Relaxed structures: ZrTiB4

The amount of Nb in ZrTiB4 was varied, by putting it in place of one Ti atom in cells of 54 and 24 atoms. In each cell the atoms and the lattice relaxed.

ZrTiB4 (P6/mmm), relaxed in r2SCAN:
{"group": "P6/mmm", "cell": {"a": 3.095, "c": 6.791}, "sites": [["B", "4h", "1/3", "2/3", 0.2665], ["Ti", "1b", 0, 0, 0.5], ["Zr", "1a", 0, 0, 0]]}

ZrTiB4 (P6/mmm), relaxed in PBEsol:
{"group": "P6/mmm", "cell": {"a": 3.086, "c": 6.706}, "sites": [["B", "4h", "1/3", "2/3", 0.2663], ["Ti", "1b", 0, 0, 0.5], ["Zr", "1a", 0, 0, 0]]}

ZrTiB4 (P6/mmm), relaxed in r2SCAN+D3(BJ)-ATM:
{"group": "P6/mmm", "cell": {"a": 3.088, "c": 6.769}, "sites": [["B", "4h", "1/3", "2/3", 0.2666], ["Ti", "1b", 0, 0, 0.5], ["Zr", "1a", 0, 0, 0]]}

ZrTiB4 (P6/mmm), relaxed in HSE06:
{"group": "P6/mmm", "cell": {"a": 3.087, "c": 6.737}, "sites": [["B", "4h", "1/3", "2/3", 0.2664], ["Ti", "1b", 0, 0, 0.5], ["Zr", "1a", 0, 0, 0]]}

Nb substituting for Ti in ZrTiB4 (P6/mmm), 11.1% Nb, relaxed in r2SCAN:
{"group": "R-3m", "cell": {"a": 9.3, "c": 20.395}, "sites": [["B", "18h", 0.1096, 0.5548, 0.0878], ["B", "18h", 0.1096, 0.5548, 0.2455], ["B", "18h", 0.1108, 0.2217, 0.0888], ["B", "18h", 0.1108, 0.2217, 0.2445], ["B", "18h", 0.1111, 0.2222, 0.7555], ["B", "18h", 0.1111, 0.5556, 0.5778], ["Nb", "3b", 0, 0, 0.5], ["Ti", "6c", 0, 0, 0.1666], ["Ti", "18g", 0, 0.3333, 0.5], ["Zr", "3a", 0, 0, 0], ["Zr", "6c", 0, 0, 0.3334], ["Zr", "18f", 0, 0.3331, 0]]}

Nb substituting for Ti in ZrTiB4 (P6/mmm), 11.1% Nb, relaxed in PBEsol:
{"group": "R-3m", "cell": {"a": 9.272, "c": 20.141}, "sites": [["B", "18h", 0.1096, 0.5548, 0.0878], ["B", "18h", 0.1096, 0.5548, 0.2456], ["B", "18h", 0.1108, 0.2217, 0.0888], ["B", "18h", 0.1109, 0.2217, 0.2446], ["B", "18h", 0.1111, 0.5555, 0.4222], ["B", "18h", 0.1111, 0.5556, 0.5779], ["Nb", "3b", 0, 0, 0.5], ["Ti", "6c", 0, 0, 0.1666], ["Ti", "18g", 0, 0.3333, 0.5], ["Zr", "3a", 0, 0, 0], ["Zr", "6c", 0, 0, 0.3333], ["Zr", "18f", 0, 0.3331, 0]]}

Nb substituting for Ti in ZrTiB4 (P6/mmm), 11.1% Nb, relaxed in r2SCAN+D3(BJ)-ATM:
{"group": "R-3m", "cell": {"a": 9.279, "c": 20.327}, "sites": [["B", "18h", 0.1096, 0.5548, 0.0879], ["B", "18h", 0.1096, 0.5548, 0.2455], ["B", "18h", 0.1108, 0.2217, 0.0888], ["B", "18h", 0.1108, 0.2217, 0.2445], ["B", "18h", 0.1111, 0.2222, 0.7556], ["B", "18h", 0.1111, 0.5556, 0.5778], ["Nb", "3b", 0, 0, 0.5], ["Ti", "6c", 0, 0, 0.1666], ["Ti", "18g", 0, 0.3333, 0.5], ["Zr", "3a", 0, 0, 0], ["Zr", "6c", 0, 0, 0.3334], ["Zr", "18f", 0, 0.3331, 0]]}

Nb substituting for Ti in ZrTiB4 (P6/mmm), 11.1% Nb, relaxed in HSE06:
{"group": "R-3m", "cell": {"a": 9.273, "c": 20.239}, "sites": [["B", "18h", 0.1096, 0.5548, 0.0878], ["B", "18h", 0.1096, 0.5548, 0.2456], ["B", "18h", 0.1109, 0.2217, 0.0888], ["B", "18h", 0.1109, 0.2217, 0.2446], ["B", "18h", 0.1111, 0.2222, 0.7555], ["B", "18h", 0.1111, 0.2222, 0.9112], ["Nb", "3b", 0, 0, 0.5], ["Ti", "6c", 0, 0, 0.1666], ["Ti", "18g", 0, 0.3333, 0.5], ["Zr", "3a", 0, 0, 0], ["Zr", "6c", 0, 0, 0.3334], ["Zr", "18f", 0, 0.3331, 0]]}

Nb substituting for Ti in ZrTiB4 (P6/mmm), 25% Nb, relaxed in r2SCAN:
{"group": "P6/mmm", "cell": {"a": 6.212, "c": 6.808}, "sites": [["B", "4h", "1/3", "2/3", 0.2662], ["B", "12o", 0.1676, 0.3352, 0.2636], ["Nb", "1b", 0, 0, 0.5], ["Ti", "3g", 0, 0.5, 0.5], ["Zr", "1a", 0, 0, 0], ["Zr", "3f", 0, 0.5, 0]]}

Nb substituting for Ti in ZrTiB4 (P6/mmm), 25% Nb, relaxed in PBEsol:
{"group": "P6/mmm", "cell": {"a": 6.192, "c": 6.726}, "sites": [["B", "4h", "1/3", "2/3", 0.266], ["B", "12o", 0.1676, 0.3352, 0.2634], ["Nb", "1b", 0, 0, 0.5], ["Ti", "3g", 0, 0.5, 0.5], ["Zr", "1a", 0, 0, 0], ["Zr", "3f", 0, 0.5, 0]]}

Nb substituting for Ti in ZrTiB4 (P6/mmm), 25% Nb, relaxed in r2SCAN+D3(BJ)-ATM:
{"group": "P6/mmm", "cell": {"a": 6.197, "c": 6.786}, "sites": [["B", "4h", "1/3", "2/3", 0.2663], ["B", "12o", 0.1676, 0.3352, 0.2637], ["Nb", "1b", 0, 0, 0.5], ["Ti", "3g", 0, 0.5, 0.5], ["Zr", "1a", 0, 0, 0], ["Zr", "3f", 0, 0.5, 0]]}

Nb substituting for Ti in ZrTiB4 (P6/mmm), 25% Nb, relaxed in HSE06:
{"group": "P6/mmm", "cell": {"a": 6.194, "c": 6.755}, "sites": [["B", "4h", "1/3", "2/3", 0.2662], ["B", "12o", 0.1676, 0.3352, 0.2635], ["Nb", "1b", 0, 0, 0.5], ["Ti", "3g", 0, 0.5, 0.5], ["Zr", "1a", 0, 0, 0], ["Zr", "3f", 0, 0.5, 0]]}
